Relaxed structures: TiSnS4

Films of TiSnS4 with (110) faces were cut to different thicknesses. Each has the bulk's composition, and bare surfaces. Indices refer to the conventional cell of the ordered crystal (Imma). The in-plane lattice was held at the bulk's, and all atoms relaxed.

TiSnS4 (Imma), relaxed in LDA (CP2K):
{"group": "Imma", "cell": {"a": 6.737, "b": 7.238, "c": 10.019}, "sites": [["S", "8h", 0, 0.0142, 0.7573], ["S", "8i", 0.238, 0.25, 0.9932], ["Sn", "4b", 0, 0, 0.5], ["Ti", "4d", 0.25, 0.25, 0.75]]}

The (110) surface of TiSnS4 (Imma), 5.0 Å film, relaxed in LDA (CP2K):
12
Lattice="7.0382 0.0036 0 -0.0953 7.0376 0 0 0 15.6666" pbc="T T F"
S 3.264 3.394 6.344
S -0.012 6.858 6.345
S 3.181 6.743 6.53
S 6.834 3.611 6.678
Sn 1.533 1.842 6.894
Ti 1.636 4.922 6.898
Ti 3.448 6.76 8.769
Sn 6.527 6.906 8.773
S 4.832 1.581 8.988
S 1.65 5.189 9.136
S 1.584 1.343 9.322
S 4.999 5.154 9.323

The (110) surface of TiSnS4 (Imma), 7.5 Å film, relaxed in LDA (CP2K):
18
Lattice="7.0382 0.0036 0 -0.0953 7.0376 0 0 0 18.1655" pbc="T T F"
S 3.116 3.355 6.307
S 6.76 3.847 6.49
S -0.066 6.886 6.476
S 3.179 6.773 6.747
Sn 1.236 1.991 6.865
Ti 1.673 5.058 6.888
S 4.949 5.048 8.916
S 4.916 1.553 8.981
Ti 3.203 6.815 9.083
Sn 6.722 6.817 9.083
S 1.551 1.545 9.249
S 1.585 5.04 9.184
Ti 4.828 1.535 11.277
Sn 5.264 4.601 11.3
S 3.226 6.857 11.419
S 6.779 2.75 11.675
S 6.472 6.745 11.69
S 3.385 3.238 11.858

The (110) surface of TiSnS4 (Imma), 10.0 Å film, relaxed in LDA (CP2K):
24
Lattice="7.0382 0.0036 0 -0.0953 7.0376 0 0 0 20.6644" pbc="T T F"
S 3.086 3.288 6.274
S -0.022 6.864 6.469
S 6.729 3.827 6.551
S 3.275 6.688 6.709
Sn 1.205 1.988 6.923
Ti 1.679 5.02 6.884
Ti 3.345 6.835 8.975
S 1.652 5.003 9.143
S 4.935 4.971 9.062
Sn 6.749 6.685 9.079
S 5.015 1.475 9.177
S 1.6 1.428 9.268
S 3.249 3.1 11.397
S 6.713 3.002 11.521
S 3.154 6.722 11.488
Sn 5.008 4.92 11.586
S 6.697 6.757 11.603
Ti 4.905 1.283 11.69
Sn 2.684 3.488 13.741
Ti 6.697 2.974 13.781
S 5.051 1.355 13.955
S 0.827 4.976 14.113
S 4.829 4.65 14.196
S 1.41 1.588 14.39
